Computed properties of WCoIr (Imma)

WCoIr was derived from NbCo2 (Fd-3m) by replacing Nb by W, then replacing 50% of the Co by Ir in an ordered pattern.

Structure relaxed by PBEsol in the program VASP. Relaxed separately: the machine-learned potential PET-OMat-S and r2SCAN (our DFT code).

Computing times, on virtual CPUs of a shared Intel Xeon (Granite Rapids) server
Method | k-points | One run
PBEsol (VASP) | 10×10×10 | not given
r2SCAN (our DFT code) | 10×10×10 | 1.9 min on 6 CPUs
PET-OMat-S | n/a | under 1 s on 1 CPU
One run is the wall time to compute the 6-atom cell from scratch, at fixed geometry with those k-points, plus any analysis of its bands, orbitals and charges, which differs between methods.

A machine-learned potential finds that this structure, once disturbed, distorts and gains at least 93 meV per atom. The density of states is a broadened average over interpolated bands, and can be 20% or more from the value at the Fermi level itself. Bulk WCoIr was computed with parallel spins. At its relaxed geometry under PBEsol, the lower of two antiparallel starts ends about 15 meV per magnetic atom higher, and no other order was tried.

The crystal is orthorhombic (Imma). Its primitive cell in fractional coordinates:
a, b, c = 5.083, 4.84, 4.84 Å; α, β, γ = 57.71°, 58.33°, 58.33°
Ir 0.625 0.625 0.625
Ir 0.125 0.625 0.625
Co 0.625 0.125 0.625
Co 0.625 0.625 0.125
W 0.999 0.001 0.001
W 0.251 0.249 0.249

Property | Method and value
Formation energy (eV/atom) | PBEsol gives 0.035, PET-OMat-S gives 0.039
Spin moment per atom (μB) | PBEsol gives 0.33, r2SCAN gives 0.54
Volume per atom (Å³) | PBEsol gives 13.43, PET-OMat-S gives 13.81
Bulk modulus (GPa) | PET-OMat-S gives 285
Density of states within 0.4 eV of E_F (states/eV per atom) | PBEsol gives 1.26, r2SCAN gives 0.94

It has no band gap in PBEsol, and the states at the Fermi level are mainly Co d, Ir d and W d.

At 0 K, PET-OMat-S finds it unstable, with imaginary vibration at the zone centre (down to 131i cm⁻¹). In PBEsol it is unstable against its elements.